Crystal record: LiNiP (Pnma)

LiNiP was built from MnNiP (Pnma) by replacing Mn by Li.

PBE: plane-wave DFT (VASP), gave the structure
PET-OMat-S: machine-learned potential, relaxed for itself

Computing times, on virtual CPUs of a shared server
Method | k-points | One run
PBE (VASP) | 5×9×5 | 1.8 min on 2 CPUs
r2SCAN (VASP) | 5×9×5 | 6.7 min on 2 CPUs
PET-OMat-S | n/a | under 1 s on 1 CPU
One run is the wall time to compute the 12-atom cell from scratch, at fixed geometry with those k-points, plus any analysis of its bands, orbitals and charges, which differs between methods.

The density of states is a broadened average over interpolated bands, and can be 20% or more from the value at the Fermi level itself. The properties listed below are for a state with no moment on Ni. The formation energy's elemental references include orthorhombic P.

Method | Formation energy (eV/atom) | Volume per atom (Å³) | Bulk modulus (GPa) | Density of states within 0.4 eV of E_F (states/eV per atom)
PBE | −0.686 | 12.52 | n/a | 0.44
PET-OMat-S | −0.694 | 12.43 | 104 | n/a

It has no band gap in PBE.

At 0 K, PET-OMat-S finds no imaginary vibration in a supercell of 24 atoms.

The crystal is orthorhombic (Pnma). Its primitive cell in fractional coordinates:
a, b, c = 6.203, 3.737, 6.484 Å; α, β, γ = 90°, 90°, 90°
P 0.7887 0.25 0.6241
P 0.2887 0.25 0.8759
P 0.2113 0.75 0.3759
P 0.7113 0.75 0.1241
Li 0.0087 0.25 0.1726
Li 0.5087 0.25 0.3274
Li 0.9913 0.75 0.8274
Li 0.4913 0.75 0.6726
Ni 0.1454 0.25 0.5581
Ni 0.6454 0.25 0.9419
Ni 0.8546 0.75 0.4419
Ni 0.3546 0.75 0.0581